Relaxed structures: Pd6Cu2Ge

Films of Pd6Cu2Ge with (10-10) faces were cut to different thicknesses. Each has the bulk's composition, and bare surfaces. Indices refer to the conventional cell of the ordered crystal (P-62m). The in-plane lattice was held at the bulk's, and all atoms relaxed.

The (10-10) surface of Pd6Cu2Ge (P-62m), 6.3 Å film, relaxed in r2SCAN:
9
Lattice="7.249 0 0 0 2.8091 0 0 0 17.7043" pbc="T T F"
Pd 2.215 1.405 6.535
Cu 0.019 0 6.842
Pd 4.622 0 7.011
Pd 1.643 0 8.852
Ge 3.696 1.405 8.852
Pd 6.32 1.405 8.852
Pd 4.622 0 10.693
Cu 0.019 0 10.862
Pd 2.215 1.405 11.169

The (10-10) surface of Pd6Cu2Ge (P-62m), 6.3 Å film, relaxed in PBEsol:
9
Lattice="7.2199 0 0 0 2.7718 0 0 0 17.7043" pbc="T T F"
Pd 2.231 1.386 6.562
Cu 0.021 0 6.837
Pd 4.613 0 7.012
Pd 1.596 0 8.852
Ge 3.663 1.386 8.852
Pd 6.281 1.386 8.852
Pd 4.613 0 10.693
Cu 0.021 0 10.867
Pd 2.231 1.386 11.143

The (10-10) surface of Pd6Cu2Ge (P-62m), 12.5 Å film, relaxed in r2SCAN:
18
Lattice="7.249 0 0 0 2.8091 0 0 0 23.957" pbc="T T F"
Pd 2.322 1.405 6.566
Pd 4.797 0 6.802
Cu 0.156 0 6.893
Ge 3.757 1.405 8.578
Pd 6.335 1.405 8.806
Pd 1.688 0 8.988
Pd 4.41 0 10.525
Cu 7.102 0 10.905
Pd 2.052 1.405 11.366
Pd 5.677 1.405 12.591
Cu 3.477 0 13.052
Pd 0.785 0 13.432
Pd 5.313 0 14.969
Pd 2.711 1.405 15.151
Ge 0.133 1.405 15.379
Cu 3.78 0 17.064
Pd 1.173 0 17.155
Pd 5.947 1.405 17.391

The (10-10) surface of Pd6Cu2Ge (P-62m), 12.5 Å film, relaxed in PBEsol:
18
Lattice="7.2199 0 0 0 2.7718 0 0 0 23.957" pbc="T T F"
Pd 2.317 1.386 6.598
Pd 4.762 0 6.841
Cu 0.142 0 6.891
Ge 3.725 1.386 8.629
Pd 6.302 1.386 8.815
Pd 1.646 0 8.986
Pd 4.43 0 10.559
Cu 7.088 0 10.911
Pd 2.078 1.386 11.338
Pd 5.688 1.386 12.619
Cu 3.478 0 13.046
Pd 0.82 0 13.398
Pd 5.256 0 14.971
Pd 2.692 1.386 15.142
Ge 0.115 1.386 15.328
Pd 1.152 0 17.116
Cu 3.752 0 17.066
Pd 5.927 1.386 17.359

The (10-10) surface of Pd6Cu2Ge (P-62m), 18.8 Å film, relaxed in r2SCAN:
27
Lattice="7.249 0 0 0 2.8091 0 0 0 30.2096" pbc="T T F"
Pd 2.379 1.405 6.549
Pd 4.841 0 6.813
Cu 0.203 0 6.863
Ge 3.806 1.405 8.596
Pd 6.395 1.405 8.796
Pd 1.73 0 8.945
Pd 4.512 0 10.539
Cu 7.154 0 10.906
Pd 2.145 1.405 11.291
Pd 5.746 1.405 12.683
Cu 3.524 0 13.023
Pd 0.894 0 13.339
Pd 5.077 0 15.105
Pd 2.631 1.405 15.105
Ge 7.117 1.405 15.105
Pd 0.894 0 16.87
Cu 3.524 0 17.186
Pd 5.746 1.405 17.527
Pd 2.145 1.405 18.918
Cu 7.154 0 19.303
Pd 4.512 0 19.671
Pd 1.73 0 21.265
Pd 6.395 1.405 21.413
Ge 3.806 1.405 21.614
Cu 0.203 0 23.347
Pd 4.841 0 23.397
Pd 2.379 1.405 23.661

The (10-10) surface of Pd6Cu2Ge (P-62m), 18.8 Å film, relaxed in PBEsol:
27
Lattice="7.2199 0 0 0 2.7718 0 0 0 30.2096" pbc="T T F"
Pd 2.356 1.386 6.598
Cu 0.17 0 6.872
Pd 4.787 0 6.874
Ge 3.754 1.386 8.67
Pd 6.349 1.386 8.818
Pd 1.669 0 8.958
Pd 4.531 0 10.588
Cu 7.14 0 10.926
Pd 2.166 1.386 11.281
Pd 5.758 1.386 12.718
Cu 3.531 0 13.03
Pd 0.927 0 13.329
Pd 5.061 0 15.105
Pd 2.628 1.386 15.105
Ge 7.114 1.386 15.105
Pd 0.927 0 16.881
Cu 3.531 0 17.18
Pd 5.758 1.386 17.492
Pd 2.166 1.386 18.929
Cu 7.14 0 19.284
Pd 4.531 0 19.622
Pd 1.669 0 21.252
Pd 6.349 1.386 21.392
Ge 3.754 1.386 21.54
Cu 0.17 0 23.338
Pd 4.787 0 23.336
Pd 2.356 1.386 23.612
